Crystal record: Cu2AuIn2 (P3m1)

Cu2AuIn2 was modelled from Ni2AuIn2 (P3m1; itself made from Ni2In3 by substitution) by replacing Ni by Cu.

PBEsol: plane-wave DFT (Quantum ESPRESSO), gave the structure
PET-OMat-S: machine-learned potential, relaxed for itself

Computing times, on virtual CPUs of a shared Intel Xeon (Granite Rapids) server
Method | k-points | One run
PBEsol (Quantum ESPRESSO) | 10×10×7 | 3 min on 8 CPUs
r2SCAN (our DFT code) | 10×10×7 | not given
PET-OMat-S | n/a | under 1 s on 1 CPU
One run is the wall time to compute the 5-atom cell from scratch, at fixed geometry with those k-points, plus any analysis of its bands, orbitals and charges, which differs between methods.

The density of states is a broadened average over interpolated bands, and can be 20% or more from the value at the Fermi level itself.

data_Cu2AuIn2
_symmetry_space_group_name_H-M 'P3m1'
_symmetry_Int_Tables_number 156
_cell_length_a 4.364
_cell_length_b 4.364
_cell_length_c 5.275
_cell_angle_alpha 90
_cell_angle_beta 90
_cell_angle_gamma 120
loop_
_atom_site_label
_atom_site_fract_x
_atom_site_fract_y
_atom_site_fract_z
Cu1 0.6667 0.3333 0.8947
Cu2 0.3333 0.6667 0.142
In1 0.6667 0.3333 0.3901
In2 0 0 0.9335
Au1 0.3333 0.6667 0.6396

Method | Formation energy (eV/atom) | Volume per atom (Å³) | Bulk modulus (GPa) | Density of states at E_F (states/eV per atom)
PBEsol | −0.092 | 17.40 | n/a | 0.25
PET-OMat-S | −0.073 | 18.55 | 82 | n/a

It has no band gap in PBEsol.

At 0 K, PET-OMat-S finds no imaginary vibration in a supercell of 40 atoms.